Relaxed structures: V3As

In V3As, every V atom was replaced by Nb or Ta. Each began in the structure of V3As, and the atoms and the lattice relaxed within its symmetry.

V3As (Pm-3n), relaxed in BEEF-vdW (VASP):
{"group": "Pm-3n", "cell": {"a": 4.732}, "sites": [["As", "2a", 0, 0, 0], ["V", "6c", 0, 0.5, 0.25]]}

V3As (Pm-3n), relaxed in WC (GPAW):
{"group": "Pm-3n", "cell": {"a": 4.693}, "sites": [["As", "2a", 0, 0, 0], ["V", "6c", 0, 0.5, 0.25]]}

V3As (Pm-3n), relaxed in revTPSS (VASP):
{"group": "Pm-3n", "cell": {"a": 4.682}, "sites": [["As", "2a", 0, 0, 0], ["V", "6c", 0, 0.5, 0.25]]}

V3As (Pm-3n), relaxed in HSEsol (our DFT code):
{"group": "Pm-3n", "cell": {"a": 4.641}, "sites": [["As", "2a", 0, 0, 0], ["V", "6c", 0, 0.5, 0.25]]}

Nb3As (Pm-3n), relaxed in BEEF-vdW (VASP):
{"group": "Pm-3n", "cell": {"a": 5.144}, "sites": [["As", "2a", 0, 0, 0], ["Nb", "6c", 0, 0.5, 0.25]]}

Nb3As (Pm-3n), relaxed in WC (GPAW):
{"group": "Pm-3n", "cell": {"a": 5.088}, "sites": [["As", "2a", 0, 0, 0], ["Nb", "6c", 0, 0.5, 0.25]]}

Nb3As (Pm-3n), relaxed in revTPSS (VASP):
{"group": "Pm-3n", "cell": {"a": 5.095}, "sites": [["As", "2a", 0, 0, 0], ["Nb", "6c", 0, 0.5, 0.25]]}

Nb3As (Pm-3n), relaxed in HSEsol (our DFT code):
{"group": "Pm-3n", "cell": {"a": 5.065}, "sites": [["As", "2a", 0, 0, 0], ["Nb", "6c", 0, 0.5, 0.25]]}

Ta3As (Pm-3n), relaxed in PBEsol (our DFT code):
{"group": "Pm-3n", "cell": {"a": 5.101}, "sites": [["As", "2a", 0, 0, 0], ["Ta", "6c", 0, 0.5, 0.25]]}

Ta3As (Pm-3n), relaxed in BEEF-vdW (VASP):
{"group": "Pm-3n", "cell": {"a": 5.164}, "sites": [["As", "2a", 0, 0, 0], ["Ta", "6c", 0, 0.5, 0.25]]}

Ta3As (Pm-3n), relaxed in WC (GPAW):
{"group": "Pm-3n", "cell": {"a": 5.115}, "sites": [["As", "2a", 0, 0, 0], ["Ta", "6c", 0, 0.5, 0.25]]}

Ta3As (Pm-3n), relaxed in revTPSS (VASP):
{"group": "Pm-3n", "cell": {"a": 5.106}, "sites": [["As", "2a", 0, 0, 0], ["Ta", "6c", 0, 0.5, 0.25]]}

Ta3As (Pm-3n), relaxed in HSE06 (our DFT code):
{"group": "Pm-3n", "cell": {"a": 5.124}, "sites": [["As", "2a", 0, 0, 0], ["Ta", "6c", 0, 0.5, 0.25]]}

Ta3As (Pm-3n), relaxed in HSEsol (our DFT code):
{"group": "Pm-3n", "cell": {"a": 5.086}, "sites": [["As", "2a", 0, 0, 0], ["Ta", "6c", 0, 0.5, 0.25]]}

Ta3As (Pm-3n), held on the lattice of V3As, relaxed in r2SCAN (our DFT code):
{"group": "Pm-3n", "cell": {"a": 4.704}, "sites": [["As", "2a", 0, 0, 0], ["Ta", "6c", 0, 0.5, 0.25]]}

Ta3As (Pm-3n), held on the lattice of V3As, relaxed in PBEsol (our DFT code):
{"group": "Pm-3n", "cell": {"a": 4.672}, "sites": [["As", "2a", 0, 0, 0], ["Ta", "6c", 0, 0.5, 0.25]]}

Ta3As (Pm-3n), held on the lattice of V3As, relaxed in BEEF-vdW (VASP):
{"group": "Pm-3n", "cell": {"a": 4.731}, "sites": [["As", "2a", 0, 0, 0], ["Ta", "6c", 0, 0.5, 0.25]]}

Ta3As (Pm-3n), held on the lattice of V3As, relaxed in WC (GPAW):
{"group": "Pm-3n", "cell": {"a": 4.692}, "sites": [["As", "2a", 0, 0, 0], ["Ta", "6c", 0, 0.5, 0.25]]}

Ta3As (Pm-3n), held on the lattice of V3As, relaxed in revTPSS (VASP):
{"group": "Pm-3n", "cell": {"a": 4.682}, "sites": [["As", "2a", 0, 0, 0], ["Ta", "6c", 0, 0.5, 0.25]]}

Ta3As (Pm-3n), held on the lattice of V3As, relaxed in HSE06 (our DFT code):
{"group": "Pm-3n", "cell": {"a": 4.678}, "sites": [["As", "2a", 0, 0, 0], ["Ta", "6c", 0, 0.5, 0.25]]}

Ta3As (Pm-3n), held on the lattice of V3As, relaxed in HSEsol (our DFT code):
{"group": "Pm-3n", "cell": {"a": 4.64}, "sites": [["As", "2a", 0, 0, 0], ["Ta", "6c", 0, 0.5, 0.25]]}
